Relaxed structures: LaAuSTe

In LaAuSTe, every La atom was replaced by Y or Gd. Each began in the structure of LaAuSTe, and the atoms and the lattice relaxed within its symmetry.

LaAuSTe (R-3m), unstable to distortion according to a learned potential, relaxed in r2SCAN+D3(BJ) (VASP):
{"group": "R-3m", "cell": {"a": 4.659, "c": 35.899}, "sites": [["Au", "6c", 0, 0, 0.2811], ["La", "6c", 0, 0, 0.1139], ["S", "6c", 0, 0, 0.1949], ["Te", "6c", 0, 0, 0.3822]]}

LaAuSTe (R-3m), unstable to distortion according to a learned potential, relaxed in rev-vdW-DF2 (VASP):
{"group": "R-3m", "cell": {"a": 4.669, "c": 36.059}, "sites": [["Au", "6c", 0, 0, 0.2774], ["La", "6c", 0, 0, 0.1138], ["S", "6c", 0, 0, 0.1947], ["Te", "6c", 0, 0, 0.3804]]}

YAuSTe (R-3m), held on the lattice of LaAuSTe, relaxed in r2SCAN+D3(BJ) (VASP):
{"group": "R-3m", "cell": {"a": 4.659, "c": 35.901}, "sites": [["Au", "6c", 0, 0, 0.2729], ["S", "6c", 0, 0, 0.1939], ["Te", "6c", 0, 0, 0.3843], ["Y", "6c", 0, 0, 0.117]]}

YAuSTe (R-3m), held on the lattice of LaAuSTe, relaxed in rev-vdW-DF2 (VASP):
{"group": "R-3m", "cell": {"a": 4.669, "c": 36.064}, "sites": [["Au", "6c", 0, 0, 0.2711], ["S", "6c", 0, 0, 0.1937], ["Te", "6c", 0, 0, 0.3831], ["Y", "6c", 0, 0, 0.1168]]}
